Crystal record: ZnCdPb2P3As (P1)

ZnCdPb2P3As was modelled from Zn2Si2P3As (C2) by replacing 50% of the Zn by Cd in an ordered pattern, then replacing Si by Pb.

Method
Our DFT code relaxed the cell in r2SCAN, with our DFT code's soft PAW datasets, plane waves to 500 eV, Gaussian smearing of 0.1 eV. A copy was also relaxed with PBEsol (our DFT code) and the machine-learned potential MACE-MPA-0.

Computing times, on virtual CPUs of a shared AMD EPYC server
Method | k-points | One run
r2SCAN (our DFT code) | 8×8×8 | 3.4 min on 4 CPUs
r2SCAN (VASP) | 8×8×8 | not given
PBEsol (our DFT code) | 8×8×8 | 3.5 min on 2 CPUs
HSE06 (our DFT code) | 8×8×8 | 2.7 min on 16 CPUs
MACE-MPA-0 | n/a | under 1 s on 1 CPU
One run is the wall time to compute the 8-atom cell from scratch, at fixed geometry with those k-points, plus any analysis of its bands, orbitals and charges, which differs between methods.

The formation energy's elemental references include orthorhombic P. The density of states is a broadened average over interpolated bands, and can be 20% or more from the value at the Fermi level itself.

Structure
Triclinic, P1 (No. 1), with a = 5.905 Å, b = 5.929 Å, c = 7.276 Å, α = 114.0°, β = 113.7°, γ = 90.2°
Pb (0.638, 0.377, 0.251), (0.388, 0.623, 0.751)
P (0.776, 0.481, 0.989), (0.002, 0.236, 0.510), (0.529, 0.774, 0.511)
Cd (0.132, 0.869, 0.260)
Zn (0.870, 0.131, 0.740)
As (0.223, 0.009, 0.989)

Properties
Method | Formation energy (eV/atom) | Volume per atom (Å³) | Bulk modulus (GPa) | Density of states at E_F (states/eV per atom)
r2SCAN | −0.050 | 26.11 | n/a | 0.02
PBEsol | 0.066 | 25.64 | n/a | 0.04
MACE-MPA-0 | 0.072 | 26.93 | 53 | n/a

It has no band gap in r2SCAN. r2SCAN+rVV10 in our DFT code has no result, as its electronic state failed the program's own checks.

Stability
At 0 K, MACE-MPA-0 finds no imaginary vibration in a supercell of 64 atoms.